Relaxed structures: Nb5Pd2

One point defect at a time was put into Nb5Pd2: Pd-on-Nb antisite (next to 9 Nb and 5 Pd); H interstitial; C interstitial. The perfect cell has 35 atoms. Its lattice was held, and the atoms relaxed.

A neutral Pd-on-Nb antisite (next to 9 Nb and 5 Pd) in Nb5Pd2 (I4/mmm), 35-atom cell, relaxed in r2SCAN:
{"group": "I4", "cell": {"a": 7.383, "c": 22.024}, "sites": [["Nb", "2a", 0, 0, 0.0259], ["Nb", "2a", 0, 0, 0.1749], ["Nb", "2a", 0, 0, 0.4484], ["Nb", "2a", 0, 0, 0.6003], ["Nb", "8c", 0.0975, 0.3015, 0.2508], ["Nb", "8c", 0.0991, 0.3033, 0.6749], ["Nb", "8c", 0.1002, 0.3005, 0.5261], ["Nb", "8c", 0.1011, 0.2996, 0.95], ["Nb", "8c", 0.1043, 0.2989, 0.1006], ["Pd", "2a", 0, 0, 0.3141], ["Pd", "2a", 0, 0, 0.742], ["Pd", "2a", 0, 0, 0.8866], ["Pd", "8c", 0.0962, 0.3035, 0.3859], ["Pd", "8c", 0.1027, 0.2956, 0.8135]]}

A neutral Pd-on-Nb antisite (next to 9 Nb and 5 Pd) in Nb5Pd2 (I4/mmm), 35-atom cell, relaxed in PBEsol:
{"group": "I4", "cell": {"a": 7.333, "c": 21.766}, "sites": [["Nb", "2a", 0, 0, 0.2484], ["Nb", "2a", 0, 0, 0.4007], ["Nb", "2a", 0, 0, 0.8258], ["Nb", "2a", 0, 0, 0.975], ["Nb", "8c", 0.0978, 0.3017, 0.0508], ["Nb", "8c", 0.099, 0.3033, 0.4751], ["Nb", "8c", 0.1002, 0.3004, 0.3259], ["Nb", "8c", 0.1013, 0.2995, 0.75], ["Nb", "8c", 0.1042, 0.299, 0.9005], ["Pd", "2a", 0, 0, 0.1144], ["Pd", "2a", 0, 0, 0.5424], ["Pd", "2a", 0, 0, 0.6864], ["Pd", "8c", 0.0962, 0.3037, 0.1856], ["Pd", "8c", 0.1028, 0.2955, 0.6138]]}

A neutral H interstitial in Nb5Pd2 (I4/mmm), 35-atom cell, relaxed in r2SCAN:
36
Lattice="-6.6034 3.3017 0 -3.3017 -6.6034 0 -4.9525 -1.6508 11.012" pbc="T T T"
Nb -4.964 -4.967 1.596
Nb -4.966 -1.651 1.6
Nb -1.668 -1.652 1.591
Nb -4.959 1.661 1.596
Nb -8.301 -1.647 1.656
Nb -9.937 -3.309 3.278
Nb -6.629 -3.3 3.267
Nb -3.335 -3.295 3.279
Nb -6.628 0 3.264
Nb -3.327 -0.001 3.264
Pd -8.28 -4.956 4.664
Pd -4.983 -4.952 4.664
Pd -8.279 -1.648 4.668
Pd -4.984 -1.645 4.669
Pd -8.285 1.646 4.667
Pd -6.628 -6.601 6.252
Pd -9.936 -3.296 6.252
Pd -6.634 -3.306 6.254
Pd -9.931 -0.003 6.257
Pd -6.634 0 6.257
Nb -8.287 -4.946 7.642
Nb -4.984 -1.658 7.643
Nb -11.582 -4.951 7.654
Nb -11.58 -1.651 7.657
Nb -8.279 -1.652 7.657
Nb -9.917 -6.618 9.324
Nb -13.254 -3.298 9.265
Nb -9.918 -3.302 9.321
Nb -6.62 -3.303 9.33
Nb -9.912 0.01 9.325
Nb -11.544 -4.995 10.966
Nb -8.282 -4.949 10.966
H -12.411 -3.299 10.966
Nb -8.269 -1.654 10.966
Nb -4.97 -1.658 10.966
Nb -11.546 -1.603 10.966

A neutral H interstitial in Nb5Pd2 (I4/mmm), 35-atom cell, relaxed in PBEsol:
36
Lattice="-6.559 3.2795 0 -3.2795 -6.559 0 -4.9192 -1.6397 10.8831" pbc="T T T"
Nb -4.929 -4.934 1.582
Nb -8.246 -1.636 1.641
Nb -4.935 -1.64 1.583
Nb -1.658 -1.64 1.576
Nb -4.925 1.649 1.582
Nb -9.872 -3.287 3.239
Nb -6.585 -3.279 3.228
Nb -3.314 -3.272 3.24
Nb -6.584 0.001 3.226
Nb -3.305 -0.001 3.226
Pd -8.225 -4.923 4.616
Pd -4.95 -4.92 4.616
Pd -8.225 -1.637 4.618
Pd -4.951 -1.633 4.619
Pd -8.23 1.636 4.619
Pd -6.586 -6.557 6.175
Pd -9.87 -3.273 6.174
Pd -6.59 -3.283 6.174
Pd -9.865 -0.003 6.178
Pd -6.59 -0.001 6.177
Nb -11.505 -4.919 7.565
Nb -8.233 -4.912 7.553
Nb -11.503 -1.639 7.567
Nb -8.224 -1.641 7.568
Nb -4.953 -1.648 7.554
Nb -9.848 -6.574 9.211
Nb -13.165 -3.275 9.152
Nb -9.854 -3.28 9.21
Nb -6.577 -3.28 9.217
Nb -9.844 0.01 9.212
Nb -11.465 -4.966 10.838
Nb -8.223 -4.917 10.838
H -12.314 -3.277 10.838
Nb -11.467 -1.588 10.838
Nb -8.213 -1.644 10.838
Nb -4.933 -1.645 10.838

A neutral C interstitial in Nb5Pd2 (I4/mmm), 35-atom cell, relaxed in r2SCAN:
{"group": "I4", "cell": {"a": 7.383, "c": 22.024}, "sites": [["C", "2a", 0, 0, 0.9243], ["Nb", "2a", 0, 0, 0.0168], ["Nb", "2a", 0, 0, 0.1539], ["Nb", "2a", 0, 0, 0.4254], ["Nb", "2a", 0, 0, 0.5732], ["Nb", "2a", 0, 0, 0.8338], ["Nb", "8c", 0.0939, 0.2918, 0.9257], ["Nb", "8c", 0.0992, 0.2979, 0.3498], ["Nb", "8c", 0.0993, 0.3017, 0.6499], ["Nb", "8c", 0.1028, 0.3056, 0.0769], ["Nb", "8c", 0.1035, 0.2993, 0.5008], ["Pd", "2a", 0, 0, 0.2855], ["Pd", "2a", 0, 0, 0.7105], ["Pd", "8c", 0.1029, 0.3086, 0.7853], ["Pd", "8c", 0.1044, 0.301, 0.2143]]}

A neutral C interstitial in Nb5Pd2 (I4/mmm), 35-atom cell, relaxed in PBEsol:
{"group": "I4", "cell": {"a": 7.333, "c": 21.766}, "sites": [["C", "2a", 0, 0, 0.925], ["Nb", "2a", 0, 0, 0.0178], ["Nb", "2a", 0, 0, 0.1547], ["Nb", "2a", 0, 0, 0.4259], ["Nb", "2a", 0, 0, 0.5739], ["Nb", "2a", 0, 0, 0.8338], ["Nb", "8c", 0.0939, 0.2916, 0.9263], ["Nb", "8c", 0.0995, 0.302, 0.6504], ["Nb", "8c", 0.0997, 0.298, 0.3506], ["Nb", "8c", 0.1026, 0.3056, 0.0777], ["Nb", "8c", 0.1034, 0.2992, 0.5014], ["Pd", "2a", 0, 0, 0.2861], ["Pd", "2a", 0, 0, 0.711], ["Pd", "8c", 0.1028, 0.3095, 0.7857], ["Pd", "8c", 0.1049, 0.301, 0.2152]]}
